Relaxed structures: Nb4N3

Films of Nb4N3 with (100) faces were cut to different thicknesses. Each has the bulk's composition, and bare surfaces. The in-plane lattice was held at the bulk's, and all atoms relaxed.

The (100) surface of Nb4N3 (I4/mmm), 4.4 Å film, relaxed in PBEsol (Quantum ESPRESSO):
14
Lattice="4.3592 0 0 0 8.5813 0 0 0 15.1794" pbc="T T F"
N 2.18 4.291 6.3
N 0 2.112 6.381
N 0 6.47 6.381
Nb 2.18 2.203 6.639
Nb 0 4.291 6.569
Nb 2.18 6.378 6.639
Nb 0 0 6.706
Nb 0 2.088 8.54
Nb 2.18 4.291 8.474
Nb 0 6.494 8.54
Nb 2.18 0 8.61
N 2.18 2.179 8.799
N 2.18 6.402 8.799
N 0 0 8.879

The (100) surface of Nb4N3 (I4/mmm), 6.5 Å film, relaxed in PBEsol (Quantum ESPRESSO):
21
Lattice="4.3592 0 0 0 8.5813 0 0 0 17.3588" pbc="T T F"
N 0 2.109 6.376
N 2.18 4.291 6.375
N 0 6.473 6.376
Nb 0 4.291 6.521
Nb 0 0 6.643
Nb 2.18 2.219 6.641
Nb 2.18 6.362 6.641
N 0 0 8.679
Nb 2.18 0 8.679
N 2.18 2.14 8.679
Nb 0 2.214 8.679
Nb 2.18 4.291 8.679
Nb 0 6.368 8.679
N 2.18 6.441 8.679
Nb 0 0 10.716
Nb 2.18 2.219 10.717
Nb 2.18 6.362 10.717
Nb 0 4.291 10.837
N 0 2.109 10.983
N 2.18 4.291 10.984
N 0 6.473 10.983

The (100) surface of Nb4N3 (I4/mmm), 8.7 Å film, relaxed in PBEsol (Quantum ESPRESSO):
28
Lattice="4.3592 0 0 0 8.5813 0 0 0 19.5382" pbc="T T F"
N 0 2.099 6.329
N 2.18 4.291 6.282
N 0 6.482 6.329
Nb 0 4.291 6.515
Nb 0 0 6.676
Nb 2.18 2.226 6.654
Nb 2.18 6.356 6.654
Nb 0 2.181 8.6
Nb 2.18 4.291 8.616
Nb 0 6.4 8.6
N 0 0 8.731
Nb 2.18 0 8.717
N 2.18 2.149 8.737
N 2.18 6.433 8.737
N 0 2.142 10.801
Nb 0 4.291 10.821
N 2.18 4.291 10.807
N 0 6.439 10.801
Nb 0 0 10.923
Nb 2.18 2.11 10.938
Nb 2.18 6.471 10.938
Nb 0 2.065 12.884
Nb 2.18 4.291 12.863
Nb 0 6.516 12.884
Nb 2.18 0 13.023
N 2.18 2.191 13.209
N 2.18 6.39 13.209
N 0 0 13.257

The (100) surface of Nb4N3 (I4/mmm), 10.9 Å film, relaxed in PBEsol (Quantum ESPRESSO):
35
Lattice="4.3592 0 0 0 8.5813 0 0 0 21.7175" pbc="T T F"
N 0 2.11 6.35
N 2.18 4.291 6.342
N 0 6.471 6.35
Nb 0 4.291 6.548
Nb 0 0 6.649
Nb 2.18 2.219 6.658
Nb 2.18 6.362 6.658
Nb 0 2.177 8.645
Nb 2.18 4.291 8.645
Nb 0 6.404 8.645
N 0 0 8.685
Nb 2.18 0 8.705
N 2.18 2.141 8.703
N 2.18 6.44 8.703
Nb 0 0 10.859
N 0 2.143 10.859
Nb 2.18 2.13 10.859
Nb 0 4.291 10.859
N 2.18 4.291 10.859
N 0 6.438 10.859
Nb 2.18 6.451 10.859
N 0 0 13.033
Nb 2.18 0 13.013
N 2.18 2.141 13.014
N 2.18 6.44 13.014
Nb 0 2.177 13.073
Nb 2.18 4.291 13.073
Nb 0 6.404 13.073
Nb 0 0 15.069
Nb 2.18 2.219 15.06
Nb 2.18 6.362 15.06
Nb 0 4.291 15.17
N 0 2.11 15.368
N 2.18 4.291 15.376
N 0 6.471 15.368
